Trigonal Ba2MgAlBO6 from first principles

Ba2MgAlBO6 was modelled from Ba2MgB2O6 (R-3m) by replacing 50% of the B by Al in an ordered pattern.

Method
We optimised the atoms and lattice with plane-wave r2SCAN in our DFT code, keeping the symmetry. We then ran the hybrid HSE06 (our DFT code) on the result. For comparison we relaxed it with PBEsol (our DFT code).

Computing times, on virtual CPUs of a shared AMD EPYC server
Method | k-points | One run
r2SCAN (our DFT code) | 6×6×6 | 69 s on 1 CPU
PBEsol (our DFT code) | 6×6×6 | 43 s on 1 CPU
r2SCAN+D4 (our DFT code) | 6×6×6 | 54 s on 1 CPU
LMBJ (VASP) | 6×6×6 | not given
HSE06 (our DFT code) | 4×4×4 | 90 s on 1 CPU
DD-RSH-CAM (our DFT code) | 4×4×4 | 2.4 min on 1 CPU
HSE06+BSE (VASP) | 5×5×5 | not given
One run is the wall time to compute the 11-atom cell from scratch, at fixed geometry with those k-points, plus any analysis of its bands, orbitals and charges, which differs between methods. One run of DD-RSH-CAM (our DFT code) leaves out the run for its permittivity. The time of a method with +BSE in its name includes its semilocal bands and screening, but not the run whose gap it borrows.

A machine-learned potential finds that this structure, once disturbed, distorts and gains at least 87 meV per atom. A static permittivity above about 25 can be sensitive to the pseudopotential for Ba. Programs then differ by 10 to 40%, and two that agree can share an error.

Structure
The crystal is trigonal (R3m). Its primitive cell in extended XYZ format, in Å:
11
Lattice="2.8141 1.6247 5.3763 -2.8141 1.6247 5.3763 0 -3.2494 5.3763" pbc="T T T"
Al 0 0 6.889
B 0 0 9.464
O 1.208 -0.698 9.446
O -1.438 0.83 6.647
O 0 1.395 9.446
O 0 -1.661 6.647
O -1.208 -0.698 9.446
O 1.438 0.83 6.647
Mg 0 0 0.031
Ba 0 0 3.559
Ba 0 0 12.423

Properties
Band gap (eV): r2SCAN gives 4.35, HSE06 gives 5.28, PBEsol gives 3.58
Formation energy (eV/atom): r2SCAN gives −2.928, PBEsol gives −2.745
Volume per atom (Å³): r2SCAN gives 13.41, PBEsol gives 13.15
Mean static permittivity: r2SCAN gives 21.1, PBEsol gives 27.1

In r2SCAN the gap is direct; the valence edge is mainly O p. The hybrid DD-RSH-CAM in our DFT code disagrees on the band gap, giving 7.11 eV. Excitons were added by the Bethe-Salpeter equation (HSE06+BSE, in VASP), on PBEsol bands moved rigidly to the gap of HSE06. In tests, such excitons' binding energies lay up to 35% above those of published calculations. The ions are held still. In a polar crystal their screening weakens the real binding, at times severalfold if it is well under 1 eV. The equation's k-mesh and limited bands can put its refractive index 5% off, or 10% near the absorption edge. HSE06's gap is often 1 to 3 eV too narrow in a wide-gap crystal, and about 1 eV in a thin film, which puts the excitons too low by as much, and an index up to 15% too high. In HSE06+BSE, the lowest direct exciton's binding energy is 0.67 eV and the mean refractive index at 589 nm is 1.94. The binding energy counts from the smallest direct gap, and that exciton is dark or weak.

Stability
At 0 K, r2SCAN finds no imaginary vibration at the zone centre, though PBEsol finds it unstable against strain.